Ta3Mo4 (R-3m)

The starting structure is a calculated one from the Alexandria database (agm003258755).

Our DFT code relaxed the cell in r2SCAN, with our DFT code's soft PAW datasets, plane waves to 500 eV, Gaussian smearing of 0.1 eV. A copy was also relaxed with PBEsol (our DFT code) and the machine-learned potential PET-OMat-S.

Computing times, on virtual CPUs of a shared AMD EPYC server
Method | k-points | One run
r2SCAN (our DFT code) | 10×10×10 | 85 s on 1 CPU
r2SCAN (VASP) | 10×10×10 | not given
PBEsol (our DFT code) | 10×10×10 | 49 s on 1 CPU
SCAN+rVV10 (VASP) | 10×10×10 | not given
r2SCAN+SOC (our DFT code) | 10×10×10 | 3.4 min on 2 CPUs
HSE06 (our DFT code) | 10×10×10 | 62 s on 16 CPUs
HISS (our DFT code) | 10×10×10 | 2.5 min on 16 CPUs
PET-OMat-S | n/a | under 1 s on 1 CPU
One run is the wall time to compute the 7-atom cell from scratch, at fixed geometry with those k-points, plus any analysis of its bands, orbitals and charges, which differs between methods.

The density of states is a broadened average over interpolated bands, and can be 20% or more from the value at the Fermi level itself.

Trigonal, R-3m (No. 166, hexagonal axes), with a = 4.509 Å, c = 19.695 Å
Mo 6c (0, 0, 0.1464), 6c (0, 0, 0.2840)
Ta 3a (0, 0, 0), 6c (0, 0, 0.4263)

Property | r2SCAN | PBEsol | PET-OMat-S
Formation energy (eV/atom) | −0.199 | −0.188 | −0.180
Volume per atom (Å³) | 16.51 | 16.20 | 16.71
Bulk modulus (GPa) | n/a | 252 | 229
Density of states at E_F (states/eV per atom) | 0.46 | 0.47 | n/a
Shear modulus (GPa) | n/a | 107 | 85
Debye temperature from elasticity (K) | n/a | 370 | 333
Highest phonon at Γ (cm⁻¹) | n/a | 242 | 233

It has no band gap in r2SCAN, and the states at the Fermi level are mainly Mo d and Ta d. It has none in HSE06 or HISS either.

At 0 K, PBEsol finds no imaginary vibration at the zone centre.